Relaxed structures: Pb3Sn3SeTe5

Films of Pb3Sn3SeTe5 with (110) faces were cut to different thicknesses. Each has the bulk's composition, and bare surfaces. Indices refer to the conventional cell of the ordered crystal (P2/m). On the tetragonal axes of the simpler crystal in which Se and Te aren't told apart, (110) is of the type {312}. The in-plane lattice was held at the bulk's, and all atoms relaxed.

Pb3Sn3SeTe5 (P2/m), relaxed in r2SCAN:
{"group": "P2/m", "cell": {"a": 7.844, "b": 4.518, "c": 11.091, "beta": 90.22}, "sites": [["Pb", "1a", 0, 0, 0], ["Pb", "2m", 0.3437, 0, 0.3442], ["Se", "1h", 0.5, 0.5, 0.5], ["Sn", "1e", 0.5, 0.5, 0], ["Sn", "2n", 0.1725, 0.5, 0.6632], ["Te", "1c", 0, 0, 0.5], ["Te", "2m", 0.3336, 0, 0.8335], ["Te", "2n", 0.1673, 0.5, 0.1736]]}

Pb3Sn3SeTe5 (P2/m), relaxed in PBEsol:
{"group": "P2/m", "cell": {"a": 7.739, "b": 4.45, "c": 10.951, "beta": 90.19}, "sites": [["Pb", "1a", 0, 0, 0], ["Pb", "2m", 0.3435, 0, 0.344], ["Se", "1h", 0.5, 0.5, 0.5], ["Sn", "1e", 0.5, 0.5, 0], ["Sn", "2n", 0.1745, 0.5, 0.6623], ["Te", "1c", 0, 0, 0.5], ["Te", "2m", 0.3336, 0, 0.8335], ["Te", "2n", 0.1672, 0.5, 0.174]]}

The (110) surface of Pb3Sn3SeTe5 (P2/m), 3.9 Å film, relaxed in r2SCAN:
12
Lattice="11.0904 -0.0004 0 -0.0302 9.0528 0 0 0 15.6524" pbc="T T F"
Pb 3.911 4.7 6.691
Sn 3.955 8.848 6.749
Te 9.148 8.938 6.895
Te 9.105 4.615 6.957
Pb 0 2.257 7.826
Te 5.545 2.257 7.826
Sn -0.015 6.783 7.826
Se 5.53 6.783 7.826
Te 1.955 8.951 8.695
Te 1.912 4.628 8.758
Sn 7.105 4.717 8.904
Pb 7.149 8.866 8.962

The (110) surface of Pb3Sn3SeTe5 (P2/m), 3.9 Å film, relaxed in PBEsol:
12
Lattice="10.9499 0.0018 0 -0.028 8.927 0 0 0 15.6524" pbc="T T F"
Pb 3.868 4.641 6.68
Sn 3.92 8.724 6.735
Te 8.999 4.589 6.95
Te 9.038 8.776 6.885
Pb 0 2.225 7.826
Te 5.475 2.226 7.826
Sn -0.014 6.689 7.826
Se 5.461 6.69 7.826
Te 1.924 8.79 8.702
Te 1.884 4.604 8.767
Sn 7.003 4.656 8.917
Pb 7.054 8.738 8.973

The (110) surface of Pb3Sn3SeTe5 (P2/m), 7.7 Å film, relaxed in r2SCAN:
24
Lattice="11.0904 -0.0004 0 -0.0302 9.0528 0 0 0 19.5116" pbc="T T F"
Te 9.194 4.534 6.25
Te 9.22 8.936 6.174
Pb 3.574 4.715 7.028
Sn 3.474 8.936 7.08
Pb 10.837 2.195 7.297
Sn 10.776 6.747 7.277
Te 5.17 2.208 7.775
Se 5.076 6.933 7.93
Pb 7.501 8.995 8.803
Sn 7.605 4.524 8.863
Te 1.723 0.056 9.511
Te 1.819 4.45 9.506
Te 9.271 2.32 10.005
Te 9.367 6.713 10.001
Sn 3.485 2.246 10.649
Pb 3.559 6.828 10.708
Se 5.984 8.89 11.582
Te 5.92 4.562 11.737
Sn 0.314 0.023 12.235
Pb 0.253 4.575 12.215
Sn 7.586 6.886 12.431
Pb 7.517 2.055 12.484
Te 1.896 2.236 13.262
Te 1.84 6.887 13.338

The (110) surface of Pb3Sn3SeTe5 (P2/m), 7.7 Å film, relaxed in PBEsol:
24
Lattice="10.9499 0.0018 0 -0.028 8.927 0 0 0 19.5116" pbc="T T F"
Te 9.437 4.5 6.249
Te 9.438 8.809 6.178
Pb 3.416 4.671 7.177
Sn 3.362 8.775 7.238
Pb 0.076 2.171 7.321
Sn 0.045 6.673 7.334
Te 5.006 2.186 8.016
Se 4.971 6.801 8.135
Sn 7.566 4.482 8.702
Pb 7.496 8.888 8.662
Te 1.63 0.039 9.628
Te 1.716 4.385 9.65
Te 9.236 2.293 9.861
Te 9.321 6.639 9.884
Sn 3.385 2.196 10.81
Pb 3.427 6.717 10.85
Se 5.952 8.804 11.377
Te 5.945 4.492 11.496
Sn 10.906 0.005 12.178
Pb 10.875 4.507 12.19
Pb 7.535 2.007 12.334
Sn 7.561 6.83 12.273
Te 1.514 2.178 13.263
Te 1.485 6.797 13.334

The (110) surface of Pb3Sn3SeTe5 (P2/m), 11.6 Å film, relaxed in r2SCAN:
36
Lattice="11.0904 -0.0004 0 -0.0302 9.0528 0 0 0 23.3708" pbc="T T F"
Te 9.028 4.575 6.438
Te 9.006 8.947 6.415
Pb 3.748 4.712 6.85
Sn 3.681 8.89 6.913
Pb 10.731 2.209 7.464
Sn 10.671 6.794 7.491
Te 5.395 2.224 7.701
Se 5.316 6.891 7.854
Sn 7.53 4.49 8.974
Pb 7.353 8.99 9.021
Te 1.859 0.058 9.172
Te 1.958 4.434 9.184
Te 9.277 2.251 10.221
Te 9.298 6.768 10.237
Sn 3.812 2.215 10.397
Pb 3.795 6.856 10.448
Pb 0 4.514 11.685
Te 5.545 4.513 11.685
Sn -0.015 9.04 11.685
Se 5.53 9.04 11.685
Pb 7.295 2.171 12.923
Sn 7.278 6.812 12.974
Te 1.792 2.258 13.133
Te 1.813 6.776 13.15
Te 9.132 4.593 14.187
Te 9.231 8.969 14.199
Pb 3.738 0.037 14.35
Sn 3.56 4.536 14.397
Se 5.774 2.136 15.517
Te 5.695 6.802 15.669
Sn 0.419 2.232 15.879
Pb 0.359 6.817 15.907
Sn 7.409 0.136 16.458
Pb 7.342 4.315 16.521
Te 2.062 4.451 16.933
Te 2.084 0.08 16.955

The (110) surface of Pb3Sn3SeTe5 (P2/m), 11.6 Å film, relaxed in PBEsol:
36
Lattice="10.9499 0.0018 0 -0.028 8.927 0 0 0 23.3708" pbc="T T F"
Te 8.935 4.537 6.532
Te 8.929 8.82 6.512
Pb 3.722 4.658 6.883
Sn 3.703 8.713 6.969
Pb 10.616 2.206 7.562
Sn 10.594 6.7 7.632
Te 5.37 2.198 7.716
Se 5.368 6.728 7.921
Sn 7.37 4.46 9.019
Pb 7.264 8.885 9.076
Te 1.825 0.048 9.181
Te 1.913 4.374 9.201
Te 9.143 2.227 10.282
Te 9.143 6.679 10.323
Sn 3.774 2.165 10.402
Pb 3.736 6.751 10.441
Pb 0.001 4.451 11.685
Te 5.476 4.452 11.685
Sn -0.013 8.914 11.685
Se 5.462 8.915 11.685
Pb 7.215 2.152 12.929
Te 1.808 2.224 13.048
Sn 7.178 6.739 12.969
Te 1.809 6.677 13.088
Te 9.038 4.53 14.17
Te 9.127 8.855 14.19
Pb 3.687 0.019 14.295
Sn 3.581 4.443 14.352
Se 5.584 2.175 15.45
Sn 0.358 2.204 15.738
Te 5.581 6.705 15.655
Pb 0.336 6.697 15.809
Sn 7.249 0.191 16.401
Pb 7.229 4.246 16.488
Te 2.017 4.367 16.838
Te 2.022 0.084 16.858
